Relaxed structures: Mg4Zn4S7Se

In Mg4Zn4S7Se, one Zn atom in 12 (site 4 of 4) was replaced by Li or Bi. All runs used one cell of 48 atoms, in which the atoms and the lattice relaxed.

Mg4Zn4S7Se (P3m1), relaxed in r2SCAN+D4:
{"group": "P3m1", "cell": {"a": 3.911, "c": 25.693}, "sites": [["Mg", "1a", 0, 0, 0.0088], ["Mg", "1b", "1/3", "2/3", 0.6215], ["Mg", "1c", "2/3", "1/3", 0.3743], ["Mg", "1c", "2/3", "1/3", 0.8687], ["S", "1a", 0, 0, 0.1601], ["S", "1a", 0, 0, 0.4071], ["S", "1a", 0, 0, 0.6544], ["S", "1b", "1/3", "2/3", 0.0414], ["S", "1b", "1/3", "2/3", 0.5263], ["S", "1c", "2/3", "1/3", 0.2791], ["S", "1c", "2/3", "1/3", 0.7735], ["Se", "1a", 0, 0, 0.9093], ["Zn", "1a", 0, 0, 0.2507], ["Zn", "1a", 0, 0, 0.4977], ["Zn", "1a", 0, 0, 0.745], ["Zn", "1b", "1/3", "2/3", 0.132]]}

Li substituting for Zn (site 4 of 4) in Mg4Zn4S7Se (P3m1), 1 in 12, relaxed in r2SCAN:
{"group": "P31m", "cell": {"a": 6.797, "c": 25.873}, "sites": [["Li", "1a", 0, 0, 0.5034], ["Mg", "1a", 0, 0, 0.9902], ["Mg", "2b", "1/3", "2/3", 0.9904], ["Mg", "3c", 0, 0.33, 0.6259], ["Mg", "3c", 0, 0.3328, 0.1318], ["Mg", "3c", 0, 0.6636, 0.3788], ["S", "1a", 0, 0, 0.3461], ["S", "1a", 0, 0, 0.5949], ["S", "1a", 0, 0, 0.8398], ["S", "2b", "1/3", "2/3", 0.3442], ["S", "2b", "1/3", "2/3", 0.5935], ["S", "2b", "1/3", "2/3", 0.8403], ["S", "3c", 0, 0.3324, 0.2259], ["S", "3c", 0, 0.3345, 0.7218], ["S", "3c", 0, 0.65, 0.4728], ["S", "3c", 0, 0.6666, 0.9584], ["Se", "1a", 0, 0, 0.0898], ["Se", "2b", "1/3", "2/3", 0.0901], ["Zn", "1a", 0, 0, 0.2564], ["Zn", "1a", 0, 0, 0.7487], ["Zn", "2b", "1/3", "2/3", 0.2549], ["Zn", "2b", "1/3", "2/3", 0.503], ["Zn", "2b", "1/3", "2/3", 0.7495], ["Zn", "3c", 0, 0.667, 0.8677]]}

Li substituting for Zn (site 4 of 4) in Mg4Zn4S7Se (P3m1), 1 in 12, relaxed in PBEsol:
{"group": "P31m", "cell": {"a": 6.76, "c": 25.817}, "sites": [["Li", "1a", 0, 0, 0.503], ["Mg", "1a", 0, 0, 0.9896], ["Mg", "2b", "1/3", "2/3", 0.9898], ["Mg", "3c", 0, 0.3298, 0.6262], ["Mg", "3c", 0, 0.3328, 0.1325], ["Mg", "3c", 0, 0.6635, 0.3794], ["S", "1a", 0, 0, 0.3461], ["S", "1a", 0, 0, 0.5943], ["S", "1a", 0, 0, 0.8394], ["S", "2b", "1/3", "2/3", 0.3441], ["S", "2b", "1/3", "2/3", 0.5931], ["S", "2b", "1/3", "2/3", 0.8399], ["S", "3c", 0, 0.3323, 0.2267], ["S", "3c", 0, 0.3344, 0.7222], ["S", "3c", 0, 0.6507, 0.4734], ["S", "3c", 0, 0.6666, 0.9573], ["Se", "1a", 0, 0, 0.0893], ["Se", "2b", "1/3", "2/3", 0.0897], ["Zn", "1a", 0, 0, 0.2568], ["Zn", "1a", 0, 0, 0.7486], ["Zn", "2b", "1/3", "2/3", 0.2553], ["Zn", "2b", "1/3", "2/3", 0.503], ["Zn", "2b", "1/3", "2/3", 0.7494], ["Zn", "3c", 0, 0.667, 0.867]]}

Li substituting for Zn (site 4 of 4) in Mg4Zn4S7Se (P3m1), 1 in 12, relaxed in r2SCAN+D4:
{"group": "P31m", "cell": {"a": 6.772, "c": 25.78}, "sites": [["Li", "1a", 0, 0, 0.5032], ["Mg", "1a", 0, 0, 0.9902], ["Mg", "2b", "1/3", "2/3", 0.9904], ["Mg", "3c", 0, 0.3299, 0.6258], ["Mg", "3c", 0, 0.3329, 0.1318], ["Mg", "3c", 0, 0.6638, 0.3789], ["S", "1a", 0, 0, 0.3461], ["S", "1a", 0, 0, 0.5947], ["S", "1a", 0, 0, 0.8397], ["S", "2b", "1/3", "2/3", 0.3443], ["S", "2b", "1/3", "2/3", 0.5935], ["S", "2b", "1/3", "2/3", 0.8402], ["S", "3c", 0, 0.3324, 0.2259], ["S", "3c", 0, 0.3344, 0.7218], ["S", "3c", 0, 0.6513, 0.473], ["S", "3c", 0, 0.6666, 0.9583], ["Se", "1a", 0, 0, 0.0898], ["Se", "2b", "1/3", "2/3", 0.09], ["Zn", "1a", 0, 0, 0.2564], ["Zn", "1a", 0, 0, 0.7486], ["Zn", "2b", "1/3", "2/3", 0.255], ["Zn", "2b", "1/3", "2/3", 0.503], ["Zn", "2b", "1/3", "2/3", 0.7494], ["Zn", "3c", 0, 0.667, 0.8677]]}

Bi substituting for Zn (site 4 of 4) in Mg4Zn4S7Se (P3m1), 1 in 12, spin-polarized, relaxed in r2SCAN:
{"group": "P31m", "cell": {"a": 6.855, "c": 25.983}, "sites": [["Bi", "1a", 0, 0, 0.4836], ["Mg", "1a", 0, 0, 0.9911], ["Mg", "2b", "1/3", "2/3", 0.991], ["Mg", "3c", 0, 0.3326, 0.6307], ["Mg", "3c", 0, 0.3331, 0.1292], ["Mg", "3c", 0, 0.6606, 0.374], ["S", "1a", 0, 0, 0.3432], ["S", "1a", 0, 0, 0.6033], ["S", "1a", 0, 0, 0.8418], ["S", "2b", "1/3", "2/3", 0.3409], ["S", "2b", "1/3", "2/3", 0.5965], ["S", "2b", "1/3", "2/3", 0.8431], ["S", "3c", 0, 0.3327, 0.2239], ["S", "3c", 0, 0.3363, 0.7253], ["S", "3c", 0, 0.6033, 0.469], ["S", "3c", 0, 0.667, 0.9599], ["Se", "1a", 0, 0, 0.0901], ["Se", "2b", "1/3", "2/3", 0.0901], ["Zn", "1a", 0, 0, 0.2524], ["Zn", "1a", 0, 0, 0.7512], ["Zn", "2b", "1/3", "2/3", 0.2509], ["Zn", "2b", "1/3", "2/3", 0.5081], ["Zn", "2b", "1/3", "2/3", 0.7532], ["Zn", "3c", 0, 0.6677, 0.8699]]}

Bi substituting for Zn (site 4 of 4) in Mg4Zn4S7Se (P3m1), 1 in 12, spin-polarized, relaxed in PBEsol:
{"group": "P31m", "cell": {"a": 6.818, "c": 25.902}, "sites": [["Bi", "1a", 0, 0, 0.4833], ["Mg", "1a", 0, 0, 0.9908], ["Mg", "2b", "1/3", "2/3", 0.9906], ["Mg", "3c", 0, 0.3314, 0.6307], ["Mg", "3c", 0, 0.3332, 0.1299], ["Mg", "3c", 0, 0.6615, 0.3747], ["S", "1a", 0, 0, 0.343], ["S", "1a", 0, 0, 0.6006], ["S", "1a", 0, 0, 0.8415], ["S", "2b", "1/3", "2/3", 0.3411], ["S", "2b", "1/3", "2/3", 0.5968], ["S", "2b", "1/3", "2/3", 0.8425], ["S", "3c", 0, 0.333, 0.2247], ["S", "3c", 0, 0.3354, 0.7254], ["S", "3c", 0, 0.6025, 0.4697], ["S", "3c", 0, 0.6669, 0.9589], ["Se", "1a", 0, 0, 0.0897], ["Se", "2b", "1/3", "2/3", 0.0897], ["Zn", "1a", 0, 0, 0.2527], ["Zn", "1a", 0, 0, 0.7513], ["Zn", "2b", "1/3", "2/3", 0.2514], ["Zn", "2b", "1/3", "2/3", 0.5087], ["Zn", "2b", "1/3", "2/3", 0.7529], ["Zn", "3c", 0, 0.6675, 0.8692]]}

Bi substituting for Zn (site 4 of 4) in Mg4Zn4S7Se (P3m1), 1 in 12, spin-polarized, relaxed in r2SCAN+D4:
{"group": "P31m", "cell": {"a": 6.83, "c": 25.89}, "sites": [["Bi", "1a", 0, 0, 0.4835], ["Mg", "1a", 0, 0, 0.9911], ["Mg", "2b", "1/3", "2/3", 0.991], ["Mg", "3c", 0, 0.3327, 0.6307], ["Mg", "3c", 0, 0.3331, 0.1293], ["Mg", "3c", 0, 0.6606, 0.3741], ["S", "1a", 0, 0, 0.3433], ["S", "1a", 0, 0, 0.6029], ["S", "1a", 0, 0, 0.8418], ["S", "2b", "1/3", "2/3", 0.3409], ["S", "2b", "1/3", "2/3", 0.5967], ["S", "2b", "1/3", "2/3", 0.843], ["S", "3c", 0, 0.3326, 0.224], ["S", "3c", 0, 0.3362, 0.7253], ["S", "3c", 0, 0.6026, 0.4689], ["S", "3c", 0, 0.667, 0.9599], ["Se", "1a", 0, 0, 0.09], ["Se", "2b", "1/3", "2/3", 0.0901], ["Zn", "1a", 0, 0, 0.2525], ["Zn", "1a", 0, 0, 0.7511], ["Zn", "2b", "1/3", "2/3", 0.2509], ["Zn", "2b", "1/3", "2/3", 0.5082], ["Zn", "2b", "1/3", "2/3", 0.7532], ["Zn", "3c", 0, 0.6677, 0.8698]]}
